Relaxed structures: TaIrCoAl

In TaIrCoAl, one Ta atom in 8 was replaced by Ti, Nb or Hf. All runs used one cell of 32 atoms, in which the atoms and the lattice relaxed.

TaIrCoAl (P4mm), relaxed in HSE06:
{"group": "P4mm", "cell": {"a": 2.839, "c": 6.715}, "sites": [["Al", "1a", 0, 0, 0.9866], ["Co", "1b", 0.5, 0.5, 0.7762], ["Ir", "1b", 0.5, 0.5, 0.2254], ["Ta", "1a", 0, 0, 0.5118]]}

Ti substituting for Ta in TaIrCoAl (P4mm), 1 in 8, relaxed in r2SCAN:
{"group": "I4mm", "cell": {"a": 8.075, "c": 13.348}, "sites": [["Al", "2a", 0, 0, 0.0053], ["Al", "2a", 0, 0, 0.5075], ["Al", "4b", 0, 0.5, 0.0061], ["Al", "8c", 0.2497, 0.2497, 0.5065], ["Co", "8d", 0, 0.2492, 0.615], ["Co", "8d", 0, 0.2497, 0.1129], ["Ir", "8d", 0, 0.2495, 0.8857], ["Ir", "8d", 0, 0.2496, 0.3868], ["Ta", "2a", 0, 0, 0.2419], ["Ta", "4b", 0, 0.5, 0.2433], ["Ta", "8c", 0.2496, 0.2496, 0.2433], ["Ti", "2a", 0, 0, 0.746]]}

Ti substituting for Ta in TaIrCoAl (P4mm), 1 in 8, relaxed in PBEsol:
{"group": "I4mm", "cell": {"a": 8.049, "c": 13.312}, "sites": [["Al", "2a", 0, 0, 0.0059], ["Al", "2a", 0, 0, 0.5077], ["Al", "4b", 0, 0.5, 0.0065], ["Al", "8c", 0.2497, 0.2497, 0.5068], ["Co", "8d", 0, 0.2491, 0.6154], ["Co", "8d", 0, 0.2497, 0.1137], ["Ir", "8d", 0, 0.2494, 0.885], ["Ir", "8d", 0, 0.2496, 0.3858], ["Ta", "2a", 0, 0, 0.2421], ["Ta", "4b", 0, 0.5, 0.2431], ["Ta", "8c", 0.2498, 0.2498, 0.7431], ["Ti", "2a", 0, 0, 0.7457]]}

Ti substituting for Ta in TaIrCoAl (P4mm), 1 in 8, relaxed in HSE06:
{"group": "I4mm", "cell": {"a": 8.046, "c": 13.343}, "sites": [["Al", "2a", 0, 0, 0.0045], ["Al", "2a", 0, 0, 0.5089], ["Al", "4b", 0, 0.5, 0.0061], ["Al", "8c", 0.2497, 0.2497, 0.5067], ["Co", "8d", 0, 0.2494, 0.6154], ["Co", "8d", 0, 0.2497, 0.1107], ["Ir", "8d", 0, 0.2494, 0.8851], ["Ir", "8d", 0, 0.2494, 0.3876], ["Ta", "2a", 0, 0, 0.241], ["Ta", "4b", 0, 0.5, 0.2437], ["Ta", "8c", 0.2468, 0.2468, 0.2439], ["Ti", "2a", 0, 0, 0.7482]]}

Nb substituting for Ta in TaIrCoAl (P4mm), 1 in 8, relaxed in r2SCAN:
{"group": "I4mm", "cell": {"a": 8.067, "c": 13.419}, "sites": [["Al", "2a", 0, 0, 0.007], ["Al", "2a", 0, 0, 0.506], ["Al", "4b", 0, 0.5, 0.0063], ["Al", "8c", 0.2499, 0.2499, 0.5065], ["Co", "8d", 0, 0.2498, 0.1143], ["Co", "8d", 0, 0.2513, 0.6118], ["Ir", "8d", 0, 0.2498, 0.3858], ["Ir", "8d", 0, 0.2503, 0.8881], ["Nb", "2a", 0, 0, 0.743], ["Ta", "2a", 0, 0, 0.2437], ["Ta", "4b", 0, 0.5, 0.2436], ["Ta", "8c", 0.2465, 0.2465, 0.7437]]}

Nb substituting for Ta in TaIrCoAl (P4mm), 1 in 8, relaxed in PBEsol:
{"group": "I4mm", "cell": {"a": 8.041, "c": 13.381}, "sites": [["Al", "2a", 0, 0, 0.0073], ["Al", "2a", 0, 0, 0.5066], ["Al", "4b", 0, 0.5, 0.0067], ["Al", "8c", 0.2499, 0.2499, 0.5069], ["Co", "8d", 0, 0.2498, 0.1146], ["Co", "8d", 0, 0.2511, 0.6126], ["Ir", "8d", 0, 0.2499, 0.3852], ["Ir", "8d", 0, 0.2502, 0.887], ["Nb", "2a", 0, 0, 0.7431], ["Ta", "2a", 0, 0, 0.2434], ["Ta", "4b", 0, 0.5, 0.2435], ["Ta", "8c", 0.247, 0.247, 0.7435]]}

Nb substituting for Ta in TaIrCoAl (P4mm), 1 in 8, relaxed in HSE06:
{"group": "I4mm", "cell": {"a": 8.034, "c": 13.413}, "sites": [["Al", "2a", 0, 0, 0.0078], ["Al", "2a", 0, 0, 0.5061], ["Al", "4b", 0, 0.5, 0.0064], ["Al", "8c", 0.2499, 0.2499, 0.5067], ["Co", "8d", 0, 0.2499, 0.1139], ["Co", "8d", 0, 0.2516, 0.61], ["Ir", "8d", 0, 0.2498, 0.3855], ["Ir", "8d", 0, 0.2501, 0.8889], ["Nb", "2a", 0, 0, 0.7432], ["Ta", "2a", 0, 0, 0.2446], ["Ta", "4b", 0, 0.5, 0.2442], ["Ta", "8c", 0.2438, 0.2438, 0.7442]]}

Hf substituting for Ta in TaIrCoAl (P4mm), 1 in 8, relaxed in r2SCAN:
{"group": "I4mm", "cell": {"a": 8.11, "c": 13.364}, "sites": [["Al", "2a", 0, 0, 0.0036], ["Al", "2a", 0, 0, 0.5084], ["Al", "4b", 0, 0.5, 0.0061], ["Al", "8c", 0.2498, 0.2498, 0.5065], ["Co", "8d", 0, 0.2495, 0.1116], ["Co", "8d", 0, 0.2532, 0.6147], ["Hf", "2a", 0, 0, 0.7448], ["Ir", "8d", 0, 0.2492, 0.3881], ["Ir", "8d", 0, 0.2522, 0.8863], ["Ta", "2a", 0, 0, 0.2417], ["Ta", "4b", 0, 0.5, 0.2434], ["Ta", "8c", 0.2429, 0.2429, 0.2435]]}

Hf substituting for Ta in TaIrCoAl (P4mm), 1 in 8, relaxed in PBEsol:
{"group": "I4mm", "cell": {"a": 8.085, "c": 13.322}, "sites": [["Al", "2a", 0, 0, 0.0041], ["Al", "2a", 0, 0, 0.5087], ["Al", "4b", 0, 0.5, 0.0064], ["Al", "8c", 0.2499, 0.2499, 0.5069], ["Co", "8d", 0, 0.2494, 0.1124], ["Co", "8d", 0, 0.2534, 0.615], ["Hf", "2a", 0, 0, 0.7441], ["Ir", "8d", 0, 0.2491, 0.3872], ["Ir", "8d", 0, 0.2522, 0.8856], ["Ta", "2a", 0, 0, 0.242], ["Ta", "4b", 0, 0.5, 0.2434], ["Ta", "8c", 0.2434, 0.2434, 0.2433]]}

Hf substituting for Ta in TaIrCoAl (P4mm), 1 in 8, relaxed in HSE06:
{"group": "I4mm", "cell": {"a": 8.08, "c": 13.371}, "sites": [["Al", "2a", 0, 0, 0.0031], ["Al", "2a", 0, 0, 0.5086], ["Al", "4b", 0, 0.5, 0.006], ["Al", "8c", 0.2497, 0.2497, 0.5069], ["Co", "8d", 0, 0.2494, 0.1102], ["Co", "8d", 0, 0.2532, 0.6144], ["Hf", "2a", 0, 0, 0.7452], ["Ir", "8d", 0, 0.2492, 0.3882], ["Ir", "8d", 0, 0.2524, 0.8865], ["Ta", "2a", 0, 0, 0.2407], ["Ta", "4b", 0, 0.5, 0.2431], ["Ta", "8c", 0.2418, 0.2418, 0.2448]]}
